Relaxed structures: Si4GeC3

In Si4GeC3, one Ge atom in 4 was replaced by N or P. All runs used one cell of 32 atoms, in which the atoms and the lattice relaxed.

P substituting for Ge in Si4GeC3 (P-43m), 1 in 4, relaxed in PBE (VASP):
{"group": "I-43m", "cell": {"a": 9.322}, "sites": [["C", "24g", 0.0001, 0.2477, 0.2477], ["Ge", "6b", 0, 0, 0.5], ["P", "2a", 0, 0, 0], ["Si", "8c", 0.136, 0.136, 0.136], ["Si", "24g", 0.1376, 0.1376, 0.6377]]}
